Relaxed structures: WReO6

The crystal structure of WReO6 was changed from P4/mmm to P21/c or Pmm2. The composition was held, and the atoms and the lattice relaxed within each structure's symmetry.

WReO6 (Fm-3m), relaxed in PBEsol (VASP):
{"group": "Fm-3m", "cell": {"a": 7.574}, "sites": [["O", "24e", 0, 0, 0.2517], ["Re", "4b", 0, 0, 0.5], ["W", "4a", 0, 0, 0]]}
